Au2TaSe (R-3m)

This crystal was built from Au2SbSe (R-3m) by replacing Sb by P, then replacing P by Ta.

Structure relaxed by PBEsol in our DFT code. Relaxed separately: the hybrid HSE06 (our DFT code) and r2SCAN (VASP).

Computing times, on virtual CPUs of a shared AMD EPYC server
Method | k-points | One run
PBEsol (our DFT code) | 10×10×10 | 26 s on 1 CPU
r2SCAN (VASP) | 10×10×10 | not given
HISS (our DFT code) | 8×8×8 | 42 s on 4 CPUs
HSE06 (our DFT code) | 8×8×8 | 35 s on 4 CPUs
RPA@r2SCAN (VASP) | n/a | not given
One run is the wall time to compute the 4-atom cell from scratch, at fixed geometry with those k-points, plus any analysis of its bands, orbitals and charges, which differs between methods. The RPA's time for a cell covers about twenty starts of its program, on the primitive cell and several k-meshes, which count as one run.

A machine-learned potential finds that this structure, once disturbed, distorts and gains at least 148 meV per atom. HSE06 tends to make a metal's bands too wide and its moments too large, so a GGA is often nearer to measurement. The density of states is a broadened average over interpolated bands, and can be 20% or more from the value at the Fermi level itself.

The crystal is trigonal (R-3m). Its primitive cell in JSON:
{"lattice_angstrom": [[-3.6354, 0.0, 0.0], [1.8177, -3.1483, 0.0], [1.8177, 1.0494, 6.9461]], "species": ["Se", "Ta", "Au", "Au"], "fractional": [[0.0, 0.5, 0.5], [0.0, 0.0, 0.0], [0.5084, 0.2542, 0.7626], [0.4916, 0.7458, 0.2374]]}

Property | PBEsol | HSE06 | r2SCAN
Formation energy (eV/atom) | 0.272 | 0.341 | 0.231
Volume per atom (Å³) | 19.88 | 20.23 | 20.50
Bulk modulus (GPa) | 117 | n/a | n/a
Density of states at E_F (states/eV per atom) | 0.61 | 0.38 | 0.48
Shear modulus (GPa) | 26 | n/a | n/a

It has no band gap in PBEsol. It has none in HISS or HSE06 either. Local-orbital PBEsol in the program SIESTA has no result, as its cell changes shape by over a third as it relaxes. The machine-learned potential PET-OMAD-S has no result, as it relaxes the crystal to another structure.

At 0 K, PBEsol finds no imaginary vibration at the zone centre, though HSE06 finds it unstable, with imaginary vibration at the zone centre (down to 28i cm⁻¹). In PBEsol it is unstable against its elements. The RPA's numerical error is about 5 meV per atom in a crystal with a clear gap and 15 in one without, or at times three times that, so it doesn't resolve smaller differences. In RPA@r2SCAN (VASP), at the PBEsol geometry and so with some strain energy, this crystal's formation energy from the elements is 0.328 eV/atom.